Relaxed structures: SnPtS4

In SnPtS4, every Sn atom was replaced by Ti, V or Zr. Each began in the structure of SnPtS4, and the atoms and the lattice relaxed within its symmetry.

SnPtS4 (P-3m1), relaxed in rev-vdW-DF2 (VASP):
{"group": "P-3m1", "cell": {"a": 3.628, "c": 10.888}, "sites": [["Pt", "1b", 0, 0, 0.5], ["S", "2d", "1/3", "2/3", 0.3899], ["S", "2d", "1/3", "2/3", 0.8618], ["Sn", "1a", 0, 0, 0]]}

TiPtS4 (P-3m1), relaxed in rev-vdW-DF2 (VASP):
{"group": "P-3m1", "cell": {"a": 3.49, "c": 10.757}, "sites": [["Pt", "1b", 0, 0, 0.5], ["S", "2d", "1/3", "2/3", 0.3814], ["S", "2d", "1/3", "2/3", 0.8712], ["Ti", "1a", 0, 0, 0]]}

ZrPtS4 (P-3m1), relaxed in rev-vdW-DF2 (VASP):
{"group": "P-3m1", "cell": {"a": 3.604, "c": 10.896}, "sites": [["Pt", "1b", 0, 0, 0.5], ["S", "2d", "1/3", "2/3", 0.3888], ["S", "2d", "1/3", "2/3", 0.8635], ["Zr", "1a", 0, 0, 0]]}

VPtS4 (P-3m1), held on the lattice of SnPtS4, spin-polarized, relaxed in rev-vdW-DF2 (VASP):
{"group": "P-3m1", "cell": {"a": 3.627, "c": 10.878}, "sites": [["Pt", "1b", 0, 0, 0.5], ["S", "2d", "1/3", "2/3", 0.3887], ["S", "2d", "1/3", "2/3", 0.8826], ["V", "1a", 0, 0, 0]]}
